Computed properties of Mn4AgC2As (P-6m2)

This crystal was built from Mn4AuC2As (P-6m2) by replacing Au by Ag.

The DFT code relaxed the cell in r2SCAN, with the DFT code's soft PAW datasets, plane waves to 500 eV, Gaussian smearing of 0.1 eV. A copy was also relaxed with the hybrid HSE06 and PBEsol.

Computing times, on virtual CPUs of a shared AMD EPYC server
Method | k-points | One run
r2SCAN | 13×13×3 | 1.8 min on 1 CPU
PBEsol | 13×13×3 | 60 s on 1 CPU
r2SCAN+rVV10 | 13×13×3 | 93 s on 1 CPU
HSE06 | 11×11×3 | 75 s on 12 CPUs
HISS | 11×11×3 | 2 min on 12 CPUs
PBEsol+DMFT (w2dynamics) | 20×20×4 | not given
One run is the wall time to compute the 8-atom cell from scratch, at fixed geometry with those k-points, plus any analysis of its bands, orbitals and charges, which differs between methods. DMFT's k-points and times are for primitive cells, which can have fewer atoms, and one run covers its bands and all the iterations of its loop.

r2SCAN tends to overstate a metal's moments. The formation energy's elemental references include diamond-cubic C and antiferromagnetic fcc Mn. HSE06 tends to make a metal's bands too wide and its moments too large, so a GGA is often nearer to measurement. Bulk Mn4AgC2As was computed with parallel spins. At its relaxed geometry under PBEsol, the lower of two antiparallel starts ends within 15 meV per magnetic atom, so the true order is left open. That test may not hold for r2SCAN, which finds much larger moments.

Formation energy (eV/atom): r2SCAN gives −0.044, PBEsol gives −0.044
Spin moment per atom (μB): r2SCAN gives 1.25, HSE06 gives 1.78, PBEsol gives 1.00
Volume per atom (Å³): r2SCAN gives 11.87, PBEsol gives 11.23
Bulk modulus (GPa): r2SCAN gives 123, PBEsol gives 176

It has no band gap in r2SCAN, and the states at the Fermi level are mainly Mn d. It has none in HSE06 or HISS either. Dynamical mean-field theory (PBEsol+DMFT in w2dynamics; U = 6 eV and J = 0.76 eV on Mn d; a static U of 2 eV on As p) describes the paramagnet at 600 K. Such results depend on U and J, and some true Mott insulators stay metals. The paramagnet is a bad metal, in which d electrons of Mn scatter too strongly to form quasiparticles, so it has no mass enhancement. It has unscreened d moments of up to 2.4 μB.

At 0 K, PBEsol finds no imaginary vibration at the zone centre.

The crystal is hexagonal, P-6m2 (No. 187), with a = 2.977 Å, c = 12.375 Å. Its sites are C 2h (1/3, 2/3, 0.2628); Mn 2i (2/3, 1/3, 0.3508), 2g (0, 0, 0.1828); As 1b (0, 0, 1/2); Ag 1e (2/3, 1/3, 0).